Relaxed structures: TeO3

In TeO3, one Te atom in 8 was replaced by Si, Cr or Pd. All runs used one cell of 32 atoms, in which the atoms and the lattice relaxed.

Si substituting for Te in TeO3 (R-3c), 1 in 8, spin-polarized, relaxed in r2SCAN (VASP):
{"group": "R-3", "cell": {"a": 9.818, "c": 12.969}, "sites": [["O", "18f", 0.0027, 0.8188, 0.248], ["O", "18f", 0.0049, 0.6851, 0.7463], ["O", "18f", 0.0123, 0.8464, 0.9159], ["O", "18f", 0.0257, 0.159, 0.4206], ["Si", "3b", 0, 0, 0.5], ["Te", "3a", 0, 0, 0], ["Te", "9d", 0, 0.5, 0.5], ["Te", "9e", 0, 0.5, 0]]}

Si substituting for Te in TeO3 (R-3c), 1 in 8, spin-polarized, relaxed in PBEsol (VASP):
{"group": "R-3", "cell": {"a": 9.869, "c": 13.038}, "sites": [["O", "18f", 0.0024, 0.8219, 0.2481], ["O", "18f", 0.0052, 0.6821, 0.7462], ["O", "18f", 0.0091, 0.8434, 0.9158], ["O", "18f", 0.0242, 0.1587, 0.4212], ["Si", "3b", 0, 0, 0.5], ["Te", "3a", 0, 0, 0], ["Te", "9d", 0, 0.5, 0.5], ["Te", "9e", 0, 0.5, 0]]}

Cr substituting for Te in TeO3 (R-3c), 1 in 8, relaxed in r2SCAN (VASP):
{"group": "R-3", "cell": {"a": 9.814, "c": 13.0}, "sites": [["Cr", "3b", 0, 0, 0.5], ["O", "18f", 0.0008, 0.1805, 0.7494], ["O", "18f", 0.001, 0.6809, 0.7499], ["O", "18f", 0.0131, 0.8467, 0.9165], ["O", "18f", 0.022, 0.1638, 0.4199], ["Te", "3a", 0, 0, 0], ["Te", "9d", 0, 0.5, 0.5], ["Te", "9e", 0, 0.5, 0]]}

Cr substituting for Te in TeO3 (R-3c), 1 in 8, relaxed in PBEsol (VASP):
{"group": "R-3", "cell": {"a": 9.856, "c": 13.063}, "sites": [["Cr", "3b", 0, 0, 0.5], ["O", "18f", 0.0009, 0.1774, 0.7492], ["O", "18f", 0.0012, 0.6779, 0.7498], ["O", "18f", 0.0096, 0.8433, 0.9164], ["O", "18f", 0.0214, 0.1628, 0.4208], ["Te", "3a", 0, 0, 0], ["Te", "9d", 0, 0.5, 0.5], ["Te", "9e", 0, 0.5, 0]]}

Pd substituting for Te in TeO3 (R-3c), 1 in 8, spin-polarized, relaxed in r2SCAN (VASP):
{"group": "R-3", "cell": {"a": 9.835, "c": 13.088}, "sites": [["O", "18f", 0.0018, 0.1808, 0.749], ["O", "18f", 0.0024, 0.3215, 0.2472], ["O", "18f", 0.0079, 0.1676, 0.4145], ["O", "18f", 0.0154, 0.8483, 0.9172], ["Pd", "3b", 0, 0, 0.5], ["Te", "3a", 0, 0, 0], ["Te", "9d", 0, 0.5, 0.5], ["Te", "9e", 0, 0.5, 0]]}

Pd substituting for Te in TeO3 (R-3c), 1 in 8, spin-polarized, relaxed in PBEsol (VASP):
{"group": "R-3", "cell": {"a": 9.877, "c": 13.141}, "sites": [["O", "18f", 0.0022, 0.1777, 0.7487], ["O", "18f", 0.0022, 0.3247, 0.2473], ["O", "18f", 0.0064, 0.1665, 0.4152], ["O", "18f", 0.0116, 0.8447, 0.9171], ["Pd", "3b", 0, 0, 0.5], ["Te", "3a", 0, 0, 0], ["Te", "9d", 0, 0.5, 0.5], ["Te", "9e", 0, 0.5, 0]]}
